Computed properties of LiAg2PSe4 (I-42m)

LiAg2PSe4 was derived from Cu3PSe4 (I-42m) by replacing Cu by Li, then replacing 66.7% of the Li by Ag in an ordered pattern.

How was it computed?
The geometry is from HSE06 (VASP, 520 eV cutoff) under symmetry constraints. Values from r2SCAN (VASP) and the machine-learned potential PET-OMAD-S follow a separate relaxation.

Computing times, on virtual CPUs of a shared Intel Xeon server
Method | k-points | One run
HSE06 (VASP) | 3×3×3 | 5 min on 4 CPUs
r2SCAN (VASP) | 6×6×6 | 5.3 min on 1 CPU
r2SCAN+D4 (VASP) | 6×6×6 | 2.6 min on 2 CPUs
rMGGAC (VASP) | 6×6×6 | 12 min on 2 CPUs
M06-SX (VASP) | 4×4×4 | 7.3 min on 16 CPUs
PET-OMAD-S | n/a | under 1 s on 1 CPU
One run is the wall time to compute the 8-atom cell from scratch, at fixed geometry with those k-points, plus any analysis of its bands, orbitals and charges, which differs between methods. Semilocal runs correct the energies, forces and stresses of HSE06 (VASP) for a coarse k-mesh, and a single run's time leaves them out.

The formation energy's elemental references include orthorhombic P. Optical values are for the mean permittivity over polarisations, from direct transitions, broadened by 0.1 eV or more, and lack excitons, local fields and phonons. They have a k-mesh of their own (10×10×10), which can leave them a few per cent off. For HSE06 they come from its own bands, often on a coarser mesh. The onset of absorption is not the band gap. In tests on known crystals, it was typically 23% too low in PBEsol and 8% too low in r2SCAN, but 9% too high with the hybrid HSE06. In tests on transparent crystals, the index at 589 nm was typically 11% too high in PBEsol and 6% too high in r2SCAN, and 3 or 4% off with the hybrid HSE06. The HSE06 k-mesh is coarse, which can put its gap about 0.05 eV off.

Where are the atoms?
The crystal is tetragonal (I-42m). Its primitive cell in extended XYZ format, in Å:
8
Lattice="-2.9788 2.9788 5.6422 2.9788 -2.9788 5.6422 2.9788 2.9788 -5.6422" pbc="T T T"
P 0 0 5.642
Li 0 0 0
Ag 2.979 0 2.821
Ag 0 2.979 2.821
Se 1.295 -1.295 4.395
Se 1.684 1.684 1.247
Se -1.295 1.295 4.395
Se 1.295 1.295 6.889

Li has 4 Se at 2.69 Å; Ag has 4 Se at 2.64 Å; P has 4 Se at 2.22 Å.

What does the calculation predict?
Property | HSE06 | r2SCAN | PET-OMAD-S
Band gap (eV) | 1.89 | 1.18 | n/a
Formation energy (eV/atom) | −0.418 | −0.391 | −0.292
Volume per atom (Å³) | 25.03 | 24.78 | 23.98
Onset of strong absorption (10 per μm), in eV | 2.82 | 2.04 | n/a
Reflectance at 589 nm (%) | 21.1 | 28.0 | n/a
Refractive index at 589 nm | 2.70 | 3.14 | n/a

What is known of its stability?
At 0 K, PBEsol in the program VASP finds a vibration that is very soft or unstable. Its HSE06 energy of mixing from Li3PSe4 and Ag3PSe4 in the I-42m structure is +3 meV/atom.